Relaxed structures: Hf4AgCu

Films of Hf4AgCu with (100) faces were cut to different thicknesses. Each has the bulk's composition, and bare surfaces. Indices refer to the conventional cell of the ordered crystal (C2/m). On the tetragonal axes of the simpler crystal in which Cu and Ag aren't told apart, (100) is of the type {001}. The in-plane lattice was held at the bulk's, and all atoms relaxed.

Hf4AgCu (C2/m), relaxed in PBEsol (GPAW):
{"group": "C2/m", "cell": {"a": 11.777, "b": 3.173, "c": 6.366, "beta": 105.57}, "sites": [["Ag", "2a", 0, 0, 0], ["Cu", "2c", 0, 0, 0.5], ["Hf", "4i", 0.1584, 0.5, 0.3364], ["Hf", "4i", 0.1617, 0.5, 0.8245]]}

The (100) surface of Hf4AgCu (C2/m), 5.7 Å film, relaxed in PBEsol (GPAW):
6
Lattice="3.1734 0 0 0 6.3657 0 0 0 16.6639" pbc="T T F"
Hf 0 0.094 6.652
Hf 0 3.111 6.652
Cu 1.587 1.603 8.332
Ag 1.587 4.786 8.332
Hf 0 0.095 10.012
Hf 0 3.112 10.012

The (100) surface of Hf4AgCu (C2/m), 11.3 Å film, relaxed in PBEsol (GPAW):
12
Lattice="3.1734 0 0 0 6.3657 0 0 0 22.329" pbc="T T F"
Hf 0 3.098 6.561
Hf 0 0.117 6.661
Cu 1.587 1.684 8.316
Ag 1.587 4.725 8.356
Hf 0 0.073 10.113
Hf 0 3.152 10.19
Hf 1.587 4.84 12.139
Hf 1.587 1.553 12.216
Ag 0 3.267 13.973
Cu 0 6.308 14.013
Hf 1.587 1.509 15.668
Hf 1.587 4.894 15.768

The (100) surface of Hf4AgCu (C2/m), 17.0 Å film, relaxed in PBEsol (GPAW):
18
Lattice="3.1734 0 0 0 6.3657 0 0 0 27.994" pbc="T T F"
Hf 0 3.078 6.563
Hf 0 0.126 6.654
Cu 1.587 1.68 8.33
Ag 1.587 4.728 8.328
Hf 0 0.063 10.118
Hf 0 3.162 10.188
Hf 1.587 1.561 12.195
Hf 1.587 4.841 12.166
Cu 0 0.023 13.997
Ag 0 3.206 13.997
Hf 1.587 1.571 15.829
Hf 1.587 4.851 15.799
Hf 0 3.25 17.806
Hf 0 6.349 17.876
Ag 1.587 1.684 19.666
Cu 1.587 4.732 19.664
Hf 0 6.286 21.34
Hf 0 3.334 21.431

The (100) surface of Hf4AgCu (C2/m), 22.7 Å film, relaxed in PBEsol (GPAW):
24
Lattice="3.1734 0 0 0 6.3657 0 0 0 33.6591" pbc="T T F"
Hf 0 3.08 6.554
Hf 0 0.123 6.657
Cu 1.587 1.688 8.326
Ag 1.587 4.719 8.329
Hf 0 0.062 10.109
Hf 0 3.164 10.191
Hf 1.587 1.557 12.193
Hf 1.587 4.846 12.165
Cu 0 0.03 14.006
Ag 0 3.204 13.978
Hf 1.587 1.58 15.828
Hf 1.587 4.844 15.794
Hf 0 3.252 17.831
Hf 0 6.353 17.865
Ag 1.587 1.628 19.681
Cu 1.587 4.802 19.653
Hf 0 3.275 21.466
Hf 0 6.352 21.494
Hf 1.587 1.668 23.468
Hf 1.587 4.77 23.55
Ag 0 0.113 25.33
Cu 0 3.144 25.334
Hf 1.587 4.709 27.002
Hf 1.587 1.752 27.105
